Relaxed structures: RuRhPtAl3

Films of RuRhPtAl3 with (010) faces were cut to different thicknesses. Each has the bulk's composition, and bare surfaces. Indices refer to the conventional cell of the ordered crystal (Amm2). The in-plane lattice was held at the bulk's, and all atoms relaxed.

The (010) surface of RuRhPtAl3 (Amm2), 4.2 Å film, relaxed in r2SCAN:
12
Lattice="3.0892 0 0 0 12.5524 0 0 0 15.0829" pbc="T T F"
Pt 1.545 12.543 6.412
Al 0 2.123 6.514
Al 0 10.413 6.473
Rh 1.545 4.203 6.554
Al 0 6.293 6.57
Ru 1.545 8.358 6.575
Al 0 0.017 8.513
Ru 1.545 2.082 8.508
Rh 1.545 10.479 8.529
Al 0 4.137 8.61
Al 0 8.4 8.569
Pt 1.545 6.267 8.671

The (010) surface of RuRhPtAl3 (Amm2), 4.2 Å film, relaxed in PBEsol:
12
Lattice="3.0852 0 0 0 12.5249 0 0 0 15.0829" pbc="T T F"
Pt 1.543 12.516 6.428
Al 0 2.121 6.49
Al 0 6.276 6.538
Al 0 10.389 6.451
Rh 1.543 4.197 6.572
Ru 1.543 8.338 6.59
Al 0 0.014 8.545
Ru 1.543 2.075 8.493
Rh 1.543 10.459 8.511
Al 0 4.127 8.632
Al 0 8.384 8.593
Pt 1.543 6.254 8.655

The (010) surface of RuRhPtAl3 (Amm2), 6.2 Å film, relaxed in r2SCAN:
18
Lattice="3.0892 0 0 0 12.5524 0 0 0 17.1658" pbc="T T F"
Al 0 6.307 6.414
Al 0 10.385 6.44
Al 0 2.132 6.496
Ru 1.545 8.339 6.54
Rh 1.545 4.235 6.583
Pt 1.545 12.523 6.559
Al 0 0.013 8.583
Ru 1.545 2.088 8.583
Al 0 4.152 8.583
Pt 1.545 6.294 8.583
Al 0 8.401 8.583
Rh 1.545 10.457 8.583
Rh 1.545 4.235 10.583
Ru 1.545 8.339 10.625
Pt 1.545 12.523 10.607
Al 0 2.132 10.67
Al 0 10.385 10.726
Al 0 6.307 10.752

The (010) surface of RuRhPtAl3 (Amm2), 6.2 Å film, relaxed in PBEsol:
18
Lattice="3.0852 0 0 0 12.5249 0 0 0 17.1658" pbc="T T F"
Al 0 6.29 6.4
Al 0 10.363 6.429
Al 0 2.129 6.491
Rh 1.543 4.226 6.592
Ru 1.543 8.321 6.555
Pt 1.543 12.497 6.562
Al 0 0.01 8.583
Ru 1.543 2.081 8.583
Al 0 4.144 8.583
Pt 1.543 6.277 8.583
Al 0 8.383 8.583
Rh 1.543 10.44 8.583
Rh 1.543 4.226 10.574
Ru 1.543 8.321 10.611
Pt 1.543 12.497 10.604
Al 0 2.129 10.675
Al 0 10.363 10.737
Al 0 6.29 10.766

The (010) surface of RuRhPtAl3 (Amm2), 8.3 Å film, relaxed in r2SCAN:
24
Lattice="3.0892 0 0 0 12.5524 0 0 0 19.2488" pbc="T T F"
Al 0 10.385 6.442
Al 0 2.134 6.46
Al 0 6.304 6.458
Pt 1.545 12.519 6.491
Rh 1.545 4.241 6.566
Ru 1.545 8.334 6.583
Al 0 0.023 8.501
Al 0 4.128 8.548
Ru 1.545 2.079 8.57
Al 0 8.41 8.585
Rh 1.545 10.483 8.624
Pt 1.545 6.274 8.656
Rh 1.545 4.207 10.625
Pt 1.545 12.55 10.592
Al 0 2.133 10.663
Al 0 6.299 10.748
Ru 1.545 8.355 10.679
Al 0 10.404 10.701
Ru 1.545 2.058 12.666
Rh 1.545 10.517 12.682
Al 0 0.028 12.791
Al 0 4.109 12.806
Pt 1.545 6.243 12.757
Al 0 8.41 12.789

The (010) surface of RuRhPtAl3 (Amm2), 8.3 Å film, relaxed in PBEsol:
24
Lattice="3.0852 0 0 0 12.5249 0 0 0 19.2488" pbc="T T F"
Al 0 6.289 6.426
Al 0 10.362 6.427
Al 0 2.131 6.459
Pt 1.543 12.493 6.501
Rh 1.543 4.232 6.582
Ru 1.543 8.316 6.6
Al 0 0.021 8.513
Ru 1.543 2.071 8.575
Al 0 4.12 8.56
Pt 1.543 6.258 8.649
Al 0 8.391 8.594
Rh 1.543 10.464 8.622
Rh 1.543 4.202 10.627
Pt 1.543 12.52 10.6
Al 0 2.129 10.655
Al 0 6.284 10.736
Ru 1.543 8.334 10.673
Al 0 10.383 10.689
Ru 1.543 2.054 12.649
Pt 1.543 6.23 12.747
Rh 1.543 10.494 12.667
Al 0 0.026 12.823
Al 0 4.099 12.822
Al 0 8.394 12.79
